HfTiNi2Ge2 (R3m)

This crystal was built from HfTiPt2Ge2 (R3m; itself made from TiPtGe by substitution) by replacing Pt by Ni.

VASP relaxed the cell in r2SCAN, with PBE PAW potentials (Ti_sv, Ni, Ge_d, Hf_pv), a 500 eV cutoff, Gaussian smearing of 0.02 eV. That geometry also served for G0W0@PBE (VASP). A copy was also relaxed with PBEsol (GPAW) and the machine-learned potential SevenNet-0.

Computing times, on virtual CPUs of a shared server
Method | k-points | One run
r2SCAN (VASP) | 7×7×7 | not given
r2SCAN (GPAW) | 7×7×7 | 8.4 min on 8 CPUs
PBEsol (GPAW) | 7×7×7 | 3.5 min on 4 CPUs
LAK (VASP) | 7×7×7 | not given
HSE06 (VASP) | 4×4×4 | not given
G0W0@PBE (VASP) | 3×3×3 | not given
SevenNet-0 | n/a | under 1 s on 1 CPU
One run is the wall time to compute the 6-atom cell from scratch, at fixed geometry with those k-points, plus any analysis of its bands, orbitals and charges, which differs between methods.

The G0W0@PBE k-mesh misses a band edge, which was reached by a step of 0.39 eV along the r2SCAN bands. The properties listed below are for a state with no moment on Ni.

The crystal is trigonal (R3m). Its primitive cell in POSCAR format:
HfTiNi2Ge2
1.0
2.0206 -3.4997 0
2.0206 3.4997 0
-2.0206 1.1666 6.6112
Ti Ge Hf Ni
1 2 1 2
Direct
0.9993 0.9996 0.9989
0.504 0.252 0.756
0.495 0.7475 0.2426
0.0001 0.5001 0.5002
0.7557 0.8778 0.6335
0.7459 0.373 0.1189

At 0 K, SevenNet-0 finds no imaginary vibration in a supercell of 24 atoms.

Property | r2SCAN | G0W0@PBE | PBEsol | SevenNet-0
Band gap (eV) | 0.70 | 0.95 | 0.63 | n/a
Formation energy (eV/atom) | −0.777 | n/a | −0.762 | −0.683
Volume per atom (Å³) | 15.58 | n/a | 15.44 | 16.14
Bulk modulus (GPa) | n/a | n/a | n/a | 144
Harmonic-mean electron mass (m_e) | 0.782 | n/a | 0.751 | n/a
Harmonic-mean hole mass (m_e) | 0.64 | n/a | 0.71 | n/a

In r2SCAN the gap is indirect; the valence edge is mainly Ti d and Hf d; the conduction edge is mainly Ni d and Ti d.